Relaxed structures: CdBr2

Sheets with different numbers of (0001) layers were taken from layered CdBr2, stacked as in the bulk. Each sheet stands free in vacuum, and its atoms and in-plane lattice relaxed.

CdBr2 (R-3m), relaxed in HSE06+D3 (VASP):
{"group": "R-3m", "cell": {"a": 4.02, "c": 38.549}, "sites": [["Br", "6c", 0, 0, 0.1264], ["Br", "6c", 0, 0, 0.2931], ["Cd", "3a", 0, 0, 0], ["Cd", "3b", 0, 0, 0.5]]}

CdBr2 (R-3m), relaxed in rVV10 (our DFT code):
{"group": "R-3m", "cell": {"a": 4.049, "c": 37.329}, "sites": [["Br", "6c", 0, 0, 0.124], ["Br", "6c", 0, 0, 0.2906], ["Cd", "3a", 0, 0, 0], ["Cd", "3b", 0, 0, 0.5]]}

CdBr2 (R-3m), relaxed in r2SCAN+rVV10 (our DFT code):
{"group": "R-3m", "cell": {"a": 3.98, "c": 37.702}, "sites": [["Br", "6c", 0, 0, 0.1251], ["Br", "6c", 0, 0, 0.2918], ["Cd", "3a", 0, 0, 0], ["Cd", "3b", 0, 0, 0.5]]}

CdBr2 (R-3m), relaxed in LDA (SIESTA):
{"group": "R-3m", "cell": {"a": 3.909, "c": 36.178}, "sites": [["Br", "6c", 0, 0, 0.1235], ["Br", "6c", 0, 0, 0.2901], ["Cd", "3a", 0, 0, 0], ["Cd", "3b", 0, 0, 0.5]]}

A sheet of CdBr2 (R-3m), 1 layer, relaxed in HSE06+D3 (VASP):
3
Lattice="4.0154 0 0 -2.0077 3.4775 0 0 0 16.187" pbc="T T F"
Br 2.008 1.159 6.532
Cd 0 0 8.094
Br 0 2.318 9.655

A sheet of CdBr2 (R-3m), 1 layer, relaxed in rVV10 (our DFT code):
3
Lattice="4.0386 0 0 -2.0193 3.4975 0 0 0 16.187" pbc="T T F"
Br 2.019 1.166 6.491
Cd 0 0 8.094
Br 0 2.332 9.696

A sheet of CdBr2 (R-3m), 1 layer, relaxed in r2SCAN+rVV10 (our DFT code):
3
Lattice="3.976 0 0 -1.988 3.4433 0 0 0 16.187" pbc="T T F"
Br 1.988 1.148 6.522
Cd 0 0 8.094
Br 0 2.296 9.665

A sheet of CdBr2 (R-3m), 1 layer, relaxed in LDA (SIESTA):
3
Lattice="3.8863 0 0 -1.9432 3.3656 0 0 0 16.187" pbc="T T F"
Br 1.943 1.122 6.52
Cd 0 0 8.094
Br 0 2.244 9.667

A sheet of CdBr2 (R-3m), 2 layers, relaxed in HSE06+D3 (VASP):
6
Lattice="4.0168 0 0 -2.0084 3.4786 0 0 0 22.4089" pbc="T T F"
Br 2.008 1.16 6.399
Cd 0 0 7.959
Br 0 2.319 9.514
Br 0 0 12.895
Cd 2.008 1.16 14.45
Br 0 2.319 16.011

A sheet of CdBr2 (R-3m), 2 layers, relaxed in rVV10 (our DFT code):
6
Lattice="4.0428 0 0 -2.0214 3.5011 0 0 0 22.4089" pbc="T T F"
Br 2.021 1.167 6.479
Cd 0 0 8.079
Br 0 2.334 9.678
Br 0 0 12.732
Cd 2.021 1.167 14.33
Br 0 2.334 15.93

A sheet of CdBr2 (R-3m), 2 layers, relaxed in r2SCAN+rVV10 (our DFT code):
6
Lattice="3.977 0 0 -1.9885 3.4442 0 0 0 22.4089" pbc="T T F"
Br 1.988 1.148 6.479
Cd 0 0 8.05
Br 0 2.296 9.619
Br 0 0 12.79
Cd 1.988 1.148 14.36
Br 0 2.296 15.931

A sheet of CdBr2 (R-3m), 2 layers, relaxed in LDA (SIESTA):
6
Lattice="3.897 0 0 -1.9485 3.3749 0 0 0 22.4089" pbc="T T F"
Br 1.948 1.125 6.612
Cd 0 0 8.18
Br 0 2.25 9.75
Br 0 0 12.661
Cd 1.948 1.125 14.228
Br 0 2.25 15.797

A sheet of CdBr2 (R-3m), 3 layers, relaxed in HSE06+D3 (VASP):
9
Lattice="4.0218 0 0 -2.0109 3.483 0 0 0 28.6319" pbc="T T F"
Br 2.011 1.161 6.324
Cd 0 0 7.881
Br 0 2.322 9.431
Br 0 0 12.767
Cd 2.011 1.161 14.316
Br 0 2.322 15.865
Br 0 0 19.201
Cd 0 2.322 20.751
Br 2.011 1.161 22.308

A sheet of CdBr2 (R-3m), 3 layers, relaxed in rVV10 (our DFT code):
9
Lattice="4.0447 0 0 -2.0224 3.5028 0 0 0 28.6319" pbc="T T F"
Br 2.022 1.168 6.475
Cd 0 0 8.075
Br 0 2.335 9.672
Br 0 0 12.72
Cd 2.022 1.168 14.316
Br 0 2.335 15.912
Br 0 0 18.96
Cd 0 2.335 20.557
Br 2.022 1.168 22.156

A sheet of CdBr2 (R-3m), 3 layers, relaxed in r2SCAN+D3(BJ) (our DFT code):
9
Lattice="3.9882 0 0 -1.9941 3.4539 0 0 0 28.6319" pbc="T T F"
Br 1.994 1.151 6.436
Cd 0 0 8.005
Br 0 2.303 9.569
Br 0 0 12.752
Cd 1.994 1.151 14.316
Br 0 2.303 15.88
Br 0 0 19.062
Cd 0 2.303 20.627
Br 1.994 1.151 22.196

A sheet of CdBr2 (R-3m), 3 layers, relaxed in r2SCAN+rVV10 (our DFT code):
9
Lattice="3.9783 0 0 -1.9892 3.4453 0 0 0 28.6319" pbc="T T F"
Br 1.989 1.148 6.447
Cd 0 0 8.017
Br 0 2.297 9.586
Br 0 0 12.748
Cd 1.989 1.148 14.316
Br 0 2.297 15.884
Br 0 0 19.046
Cd 0 2.297 20.615
Br 1.989 1.148 22.185

A sheet of CdBr2 (R-3m), 3 layers, relaxed in LDA (SIESTA):
9
Lattice="3.901 0 0 -1.9505 3.3783 0 0 0 28.6319" pbc="T T F"
Br 1.95 1.126 6.71
Cd 0 0 8.276
Br 0 2.252 9.843
Br 0 0 12.751
Cd 1.95 1.126 14.316
Br 0 2.252 15.881
Br 0 0 18.789
Cd 0 2.252 20.356
Br 1.95 1.126 21.922

A sheet of CdBr2 (R-3m), 4 layers, relaxed in HSE06+D3 (VASP):
12
Lattice="4.0156 0 0 -2.0078 3.4776 0 0 0 34.8538" pbc="T T F"
Br 2.008 1.159 6.112
Cd 0 0 7.673
Br 0 2.318 9.229
Br 0 0 12.628
Cd 2.008 1.159 14.184
Br 0 2.318 15.738
Br 0 0 19.116
Cd 0 2.318 20.671
Br 2.008 1.159 22.227
Br 0 2.318 25.625
Cd 0 0 27.182
Br 2.008 1.159 28.742

A sheet of CdBr2 (R-3m), 4 layers, relaxed in rVV10 (our DFT code):
12
Lattice="4.0459 0 0 -2.023 3.5039 0 0 0 34.8538" pbc="T T F"
Br 2.023 1.168 6.476
Cd 0 0 8.075
Br 0 2.336 9.671
Br 0 0 12.718
Cd 2.023 1.168 14.313
Br 0 2.336 15.907
Br 0 0 18.946
Cd 0 2.336 20.542
Br 2.023 1.168 22.137
Br 0 2.336 25.184
Cd 0 0 26.779
Br 2.023 1.168 28.378

A sheet of CdBr2 (R-3m), 4 layers, relaxed in r2SCAN+D3(BJ) (our DFT code):
12
Lattice="3.9892 0 0 -1.9946 3.4548 0 0 0 34.8538" pbc="T T F"
Br 1.995 1.152 6.437
Cd 0 0 8.006
Br 0 2.303 9.568
Br 0 0 12.731
Cd 1.995 1.152 14.293
Br 0 2.303 15.854
Br 0 0 19.001
Cd 0 2.303 20.562
Br 1.995 1.152 22.123
Br 0 2.303 25.286
Cd 0 0 26.849
Br 1.995 1.152 28.417

A sheet of CdBr2 (R-3m), 4 layers, relaxed in r2SCAN+rVV10 (our DFT code):
12
Lattice="3.979 0 0 -1.9895 3.4459 0 0 0 34.8538" pbc="T T F"
Br 1.989 1.149 6.416
Cd 0 0 7.986
Br 0 2.297 9.554
Br 0 0 12.715
Cd 1.989 1.149 14.283
Br 0 2.297 15.85
Br 0 0 19.005
Cd 0 2.297 20.572
Br 1.989 1.149 22.14
Br 0 2.297 25.3
Cd 0 0 26.868
Br 1.989 1.149 28.438
